Relaxed structures: Hf3Si3P8

One point defect at a time was put into Hf3Si3P8: P vacancy (site 2 of 4); P vacancy (site 3 of 4); P interstitial. The perfect cell has 28 atoms. Its lattice was held, and the atoms relaxed.

Hf3Si3P8 (Imm2), relaxed in LDA (VASP):
{"group": "Imm2", "cell": {"a": 7.102, "b": 7.492, "c": 10.019}, "sites": [["Hf", "2b", 0, 0.5, 0.3416], ["Hf", "4d", 0, 0.2435, 0.6082], ["P", "4c", 0.2269, 0.5, 0.5595], ["P", "4c", 0.2476, 0.5, 0.1553], ["P", "4d", 0, 0.1688, 0.3586], ["P", "4d", 0, 0.2908, 0.8641], ["Si", "2a", 0, 0, 0.9549], ["Si", "4c", 0.2352, 0.5, 0.9311]]}

A neutral P vacancy (site 2 of 4) in Hf3Si3P8 (Imm2), 28-atom cell, relaxed in LDA (VASP):
27
Lattice="0 7.1018 0 7.492 0 0 0 0 -10.0191" pbc="T T T"
Si 3.746 6.081 -9.769
Si 3.746 2.608 -9.177
Si 0 0.028 -9.129
P 2.347 0.6 -8.949
P 5.145 0.6 -8.949
P 2.363 4.545 -8.551
P 5.129 4.545 -8.551
Hf 0 3.882 -8.177
P 0 1.569 -6.632
Hf 1.765 6.595 -6.613
Hf 5.727 6.595 -6.613
P 3.746 1.247 -6.054
P 0 4.793 -5.845
P 3.746 5.301 -5.387
Si 3.746 3.089 -4.694
Si 0 1.564 -4.383
P 1.332 6.693 -3.922
P 6.16 6.693 -3.922
Hf 3.746 0.289 -3.646
Si 0 4.856 -3.502
P 2.035 2.446 -3.302
P 5.457 2.446 -3.302
P 3.746 5.349 -1.878
Hf 1.811 3.803 -1.01
Hf 5.681 3.803 -1.01
P 0 5.508 -0.672
P 0 2.144 -0.086

A neutral P vacancy (site 3 of 4) in Hf3Si3P8 (Imm2), 28-atom cell, relaxed in LDA (VASP):
27
Lattice="0 7.1018 0 7.492 0 0 0 0 -10.0191" pbc="T T T"
Si 7.393 0 -9.546
Si 3.573 1.664 -9.326
Si 3.573 5.437 -9.326
P 5.193 0 -8.682
P 4.849 3.551 -8.699
P 2.295 3.551 -8.619
Hf 7.304 3.551 -8.534
P 2.051 0 -8.445
P 7.469 1.808 -6.696
P 7.469 5.293 -6.696
Hf 5.714 0 -6.207
Hf 1.62 0 -5.833
P 3.753 1.411 -5.202
P 3.753 5.691 -5.202
Si 3.905 3.551 -4.597
Si 0.204 2.09 -4.5
Si 0.204 5.012 -4.5
P 7.059 0 -3.794
P 1.731 3.551 -3.66
P 6.052 3.551 -3.71
Hf 4.57 0 -3.142
P 3.527 1.73 -1.581
P 3.527 5.372 -1.581
Hf 5.412 3.551 -1.185
Hf 1.767 3.551 -1.063
P 7.322 1.904 -0.677
P 7.322 5.197 -0.677

A neutral P interstitial in Hf3Si3P8 (Imm2), 28-atom cell, relaxed in LDA (VASP):
29
Lattice="0 7.1018 0 7.492 0 0 0 0 -10.0191" pbc="T T T"
Si 7.317 0 -9.42
Si 3.676 1.716 -9.289
Si 3.676 5.386 -9.289
P 2.1 0 -8.684
P 5.165 0 -8.614
P 2.395 3.551 -8.563
P 4.995 3.551 -8.647
Hf 7.42 3.551 -8.339
P 0.168 1.797 -6.511
P 0.168 5.304 -6.511
Hf 1.986 0 -6.102
Hf 5.829 0 -6.126
P 3.903 1.627 -5.655
P 3.903 5.475 -5.655
Si 3.741 3.551 -4.583
Si 7.483 1.951 -4.283
Si 7.483 5.151 -4.283
P 1.415 0 -3.662
P 5.879 3.551 -3.655
P 6.397 0 -3.557
P 1.565 3.551 -3.587
Hf 3.922 0 -3.514
P 2.037 0 -1.56
P 3.579 1.773 -1.569
P 3.579 5.329 -1.569
Hf 5.558 3.551 -1.093
Hf 1.77 3.551 -0.99
P 7.354 1.898 -0.565
P 7.354 5.204 -0.565
